Relaxed structures: Hf2Ti3NbN6

In Hf2Ti3NbN6, every Nb atom was replaced by V, Zr or Mo. Each began in the structure of Hf2Ti3NbN6, and the atoms and the lattice relaxed within its symmetry.

Hf2Ti3NbN6 (P-3m1), relaxed in PBEsol (our DFT code):
{"group": "P-3m1", "cell": {"a": 3.075, "c": 14.993}, "sites": [["Hf", "2d", "1/3", "2/3", 0.1676], ["N", "2c", 0, 0, 0.2559], ["N", "2d", "1/3", "2/3", 0.4141], ["N", "2d", "1/3", "2/3", 0.9198], ["Nb", "1b", 0, 0, 0.5], ["Ti", "1a", 0, 0, 0], ["Ti", "2d", "1/3", "2/3", 0.6628]]}

Hf2Ti3NbN6 (P-3m1), relaxed in BEEF-vdW (VASP):
{"group": "P-3m1", "cell": {"a": 3.112, "c": 15.14}, "sites": [["Hf", "2d", "1/3", "2/3", 0.1674], ["N", "2c", 0, 0, 0.2544], ["N", "2d", "1/3", "2/3", 0.4139], ["N", "2d", "1/3", "2/3", 0.9187], ["Nb", "1b", 0, 0, 0.5], ["Ti", "1a", 0, 0, 0], ["Ti", "2d", "1/3", "2/3", 0.6625]]}

Hf2Ti3NbN6 (P-3m1), relaxed in r2SCAN+rVV10 (our DFT code):
{"group": "P-3m1", "cell": {"a": 3.089, "c": 15.059}, "sites": [["Hf", "2d", "1/3", "2/3", 0.1674], ["N", "2c", 0, 0, 0.2549], ["N", "2d", "1/3", "2/3", 0.4135], ["N", "2d", "1/3", "2/3", 0.9193], ["Nb", "1b", 0, 0, 0.5], ["Ti", "1a", 0, 0, 0], ["Ti", "2d", "1/3", "2/3", 0.6626]]}

Hf2Ti3VN6 (P-3m1), relaxed in PBEsol (our DFT code):
{"group": "P-3m1", "cell": {"a": 3.042, "c": 14.784}, "sites": [["Hf", "2d", "1/3", "2/3", 0.1714], ["N", "2c", 0, 0, 0.2624], ["N", "2d", "1/3", "2/3", 0.4233], ["N", "2d", "1/3", "2/3", 0.9184], ["Ti", "1a", 0, 0, 0], ["Ti", "2d", "1/3", "2/3", 0.6551], ["V", "1b", 0, 0, 0.5]]}

Hf2Ti3VN6 (P-3m1), relaxed in BEEF-vdW (VASP):
{"group": "P-3m1", "cell": {"a": 3.082, "c": 14.922}, "sites": [["Hf", "2d", "1/3", "2/3", 0.1709], ["N", "2c", 0, 0, 0.2606], ["N", "2d", "1/3", "2/3", 0.4225], ["N", "2d", "1/3", "2/3", 0.9173], ["Ti", "1a", 0, 0, 0], ["Ti", "2d", "1/3", "2/3", 0.655], ["V", "1b", 0, 0, 0.5]]}

Hf2Ti3VN6 (P-3m1), relaxed in r2SCAN+rVV10 (our DFT code):
{"group": "P-3m1", "cell": {"a": 3.058, "c": 14.839}, "sites": [["Hf", "2d", "1/3", "2/3", 0.1711], ["N", "2c", 0, 0, 0.2613], ["N", "2d", "1/3", "2/3", 0.4224], ["N", "2d", "1/3", "2/3", 0.9178], ["Ti", "1a", 0, 0, 0], ["Ti", "2d", "1/3", "2/3", 0.6549], ["V", "1b", 0, 0, 0.5]]}

Hf2Ti3ZrN6 (P-3m1), relaxed in PBEsol (our DFT code):
{"group": "P-3m1", "cell": {"a": 3.1, "c": 15.069}, "sites": [["Hf", "2d", "1/3", "2/3", 0.1658], ["N", "2c", 0, 0, 0.2524], ["N", "2d", "1/3", "2/3", 0.4098], ["N", "2d", "1/3", "2/3", 0.9204], ["Ti", "1a", 0, 0, 0], ["Ti", "2d", "1/3", "2/3", 0.6668], ["Zr", "1b", 0, 0, 0.5]]}

Hf2Ti3ZrN6 (P-3m1), relaxed in BEEF-vdW (VASP):
{"group": "P-3m1", "cell": {"a": 3.139, "c": 15.208}, "sites": [["Hf", "2d", "1/3", "2/3", 0.1656], ["N", "2c", 0, 0, 0.251], ["N", "2d", "1/3", "2/3", 0.4102], ["N", "2d", "1/3", "2/3", 0.9192], ["Ti", "1a", 0, 0, 0], ["Ti", "2d", "1/3", "2/3", 0.6667], ["Zr", "1b", 0, 0, 0.5]]}

Hf2Ti3ZrN6 (P-3m1), relaxed in r2SCAN+rVV10 (our DFT code):
{"group": "P-3m1", "cell": {"a": 3.116, "c": 15.127}, "sites": [["Hf", "2d", "1/3", "2/3", 0.1656], ["N", "2c", 0, 0, 0.2515], ["N", "2d", "1/3", "2/3", 0.4099], ["N", "2d", "1/3", "2/3", 0.9197], ["Ti", "1a", 0, 0, 0], ["Ti", "2d", "1/3", "2/3", 0.6668], ["Zr", "1b", 0, 0, 0.5]]}

Hf2Ti3MoN6 (P-3m1), unstable to distortion according to a learned potential, relaxed in PBEsol (our DFT code):
{"group": "P-3m1", "cell": {"a": 3.065, "c": 14.906}, "sites": [["Hf", "2d", "1/3", "2/3", 0.1689], ["Mo", "1b", 0, 0, 0.5], ["N", "2c", 0, 0, 0.2589], ["N", "2d", "1/3", "2/3", 0.4165], ["N", "2d", "1/3", "2/3", 0.9196], ["Ti", "1a", 0, 0, 0], ["Ti", "2d", "1/3", "2/3", 0.6607]]}

Hf2Ti3MoN6 (P-3m1), unstable to distortion according to a learned potential, relaxed in BEEF-vdW (VASP):
{"group": "P-3m1", "cell": {"a": 3.106, "c": 15.039}, "sites": [["Hf", "2d", "1/3", "2/3", 0.1686], ["Mo", "1b", 0, 0, 0.5], ["N", "2c", 0, 0, 0.2572], ["N", "2d", "1/3", "2/3", 0.4156], ["N", "2d", "1/3", "2/3", 0.9184], ["Ti", "1a", 0, 0, 0], ["Ti", "2d", "1/3", "2/3", 0.6603]]}

Hf2Ti3MoN6 (P-3m1), unstable to distortion according to a learned potential, relaxed in r2SCAN+rVV10 (our DFT code):
{"group": "P-3m1", "cell": {"a": 3.081, "c": 14.959}, "sites": [["Hf", "2d", "1/3", "2/3", 0.1687], ["Mo", "1b", 0, 0, 0.5], ["N", "2c", 0, 0, 0.2579], ["N", "2d", "1/3", "2/3", 0.4155], ["N", "2d", "1/3", "2/3", 0.919], ["Ti", "1a", 0, 0, 0], ["Ti", "2d", "1/3", "2/3", 0.6603]]}
